K2WAgCl6 (Fm-3m)

This crystal was derived from K2MoAgBr6 (Fm-3m) by replacing Mo by W, then replacing Br by Cl.

Method
PBEsol: plane-wave DFT (VASP), gave the structure
PET-MAD-S 1.6: machine-learned potential, relaxed for itself

Computing times, on virtual CPUs of a shared server
Method | k-points | One run
PBEsol (VASP) | 6×6×6 | 2.7 min on 1 CPU
PET-MAD-S 1.6 | n/a | under 1 s on 1 CPU
One run is the wall time to compute the 10-atom cell from scratch, at fixed geometry with those k-points, plus any analysis of its bands, orbitals and charges, which differs between methods.

A machine-learned potential finds that this structure, once disturbed, distorts and gains at least 23 meV per atom. The density of states is a broadened average over interpolated bands, and can be 20% or more from the value at the Fermi level itself.

Properties
Method | Formation energy (eV/atom) | Volume per atom (Å³) | Bulk modulus (GPa) | Density of states at E_F (states/eV per atom)
PBEsol | −1.032 | 25.26 | n/a | 1.27
PET-MAD-S 1.6 | −1.212 | 26.49 | 32 | n/a

It has no band gap in PBEsol, and the states at the Fermi level are mainly W d.

Stability
At 0 K, PET-MAD-S 1.6 finds it unstable, with imaginary vibration at the zone centre (down to 63i cm⁻¹).

Structure
The crystal is cubic (Fm-3m). Its primitive cell in POSCAR format:
K2WAgCl6
1.0
0 5.0172 5.0172
5.0172 0 5.0172
5.0172 5.0172 0
K Cl W Ag
2 6 1 1
Direct
0.75 0.75 0.75
0.25 0.25 0.25
0.7614 0.2386 0.2386
0.2386 0.2386 0.7614
0.2386 0.7614 0.7614
0.2386 0.7614 0.2386
0.7614 0.2386 0.7614
0.7614 0.7614 0.2386
0 0 0
0.5 0.5 0.5